Cs2NaLi2Br5 (P1)

This crystal was derived from Cs2Li3Br5 (C2/m) by replacing 33.3% of the Li by Na in an ordered pattern, then rearranging the Na and Li atoms into a pattern of space group P1.

GPAW relaxed the cell in PBEsol, with GPAW's PBE PAW data sets, plane waves to 400 eV, Gaussian smearing of 0.02 eV. That geometry also served for the hybrid HSE06 (VASP).

Computing times, on virtual CPUs of a shared Intel Xeon server
Method | k-points | One run
PBEsol (GPAW) | 3×3×2 | 5.9 min on 2 CPUs
TASK (VASP) | 3×3×2 | not given
CAM-B3LYP (VASP) | 2×2×1 | not given
HSE06 (VASP) | 2×2×1 | not given
One run is the wall time to compute the 20-atom cell from scratch, at fixed geometry with those k-points, plus any analysis of its bands, orbitals and charges, which differs between methods.

The formation energy's elemental references include the Br2 molecule.

The crystal is triclinic (P1). Its primitive cell in POSCAR format:
Cs2NaLi2Br5
1.0
-7.7763 2.2229 0.0759
0.0281 8.9946 -0.0302
-3.4959 -2.2274 -9.0883
Na Li Br Cs
2 4 10 4
Direct
0.9945 0.0059 0.999
0.829 0.8625 0.2912
0.02 0.4711 0.9925
0.8048 0.3757 0.3013
0.1838 0.1312 0.7032
0.1828 0.6285 0.7077
0.4879 0.0074 0.5067
0.4943 0.5024 0.5035
0.0324 0.912 0.6848
0.0229 0.4202 0.7091
0.9801 0.1039 0.3139
0.9915 0.5561 0.2968
0.2661 0.1725 0.931
0.2471 0.6603 0.9436
0.7171 0.8395 0.0535
0.7389 0.3476 0.0668
0.3589 0.7322 0.2746
0.3688 0.2273 0.2682
0.6414 0.2739 0.7284
0.6376 0.7699 0.7242

Property | PBEsol | HSE06
Band gap (eV) | 4.21 | 5.55
Formation energy (eV/atom) | −1.762 | n/a
Volume per atom (Å³) | 31.97 | n/a

In PBEsol the gap is direct in this ordered cell; the valence edge is mainly Br p. CAM-B3LYP typically makes a semiconductor's gap 2.5 eV too wide. The hybrid CAM-B3LYP in the program VASP disagrees on the band gap, giving 8.51 eV. TASK in the program VASP disagrees on the band gap, giving 7.57 eV. r2SCAN in the program VASP has no result, as its relaxation didn't settle in 14 steps.

At 0 K, the machine-learned potential PET-OMat-S finds no imaginary vibration in a supercell of 40 atoms. In PBEsol another ordering, of space group C2/m, lies 20 meV/atom lower.